Relaxed structures: SnZnSe2

Sheets with different numbers of (0001) layers were taken from layered SnZnSe2, stacked as in the bulk. Indices refer to the conventional cell of the ordered crystal (R3m). Each sheet stands free in vacuum, and its atoms and in-plane lattice relaxed.

SnZnSe2 (R3m), relaxed in PBEsol+D3 (SIESTA):
{"group": "R3m", "cell": {"a": 3.965, "c": 22.82}, "sites": [["Se", "3a", 0, 0, 0.1782], ["Se", "3a", 0, 0, 0.3933], ["Sn", "3a", 0, 0, 0.9947], ["Zn", "3a", 0, 0, 0.8761]]}

A sheet of SnZnSe2 (R3m), 1 layer, unstable to distortion according to a learned potential, relaxed in PBEsol+D3 (SIESTA):
4
Lattice="3.9697 0 0 -1.9849 3.4379 0 0 0 17.9187" pbc="T T F"
Se 0 0 6.515
Zn 1.985 1.146 7.174
Sn 1.985 1.146 9.917
Se 0 0 11.431

A sheet of SnZnSe2 (R3m), 2 layers, relaxed in PBEsol+D3 (SIESTA):
8
Lattice="3.9828 0 0 -1.9914 3.4492 0 0 0 25.7451" pbc="T T F"
Se 0 0 6.625
Zn 1.991 1.15 7.273
Sn 1.991 1.15 10.015
Se 0 0 11.517
Se 1.991 1.15 14.272
Zn 0 2.299 14.901
Sn 0 2.299 17.638
Se 1.991 1.15 19.139

A sheet of SnZnSe2 (R3m), 3 layers, relaxed in PBE+D3(BJ) (VASP):
12
Lattice="3.9985 0 0 -1.9992 3.4628 0 0 0 33.5715" pbc="T T F"
Se 0 0 6.506
Zn 1.999 1.154 7.106
Sn 1.999 1.154 9.915
Se 0 0 11.399
Se 1.999 1.154 14.367
Zn 0 2.309 14.974
Sn 0 2.309 17.765
Se 1.999 1.154 19.243
Se 0 2.309 22.214
Zn 0 0 22.822
Sn 0 0 25.618
Se 0 2.309 27.1

A sheet of SnZnSe2 (R3m), 3 layers, relaxed in PBEsol+D3 (SIESTA):
12
Lattice="3.9817 0 0 -1.9909 3.4483 0 0 0 33.5715" pbc="T T F"
Se 0 0 6.741
Zn 1.991 1.149 7.394
Sn 1.991 1.149 10.127
Se 0 0 11.625
Se 1.991 1.149 14.366
Zn 0 2.299 15.017
Sn 0 2.299 17.74
Se 1.991 1.149 19.231
Se 0 2.299 21.972
Zn 0 0 22.621
Sn 0 0 25.351
Se 0 2.299 26.845
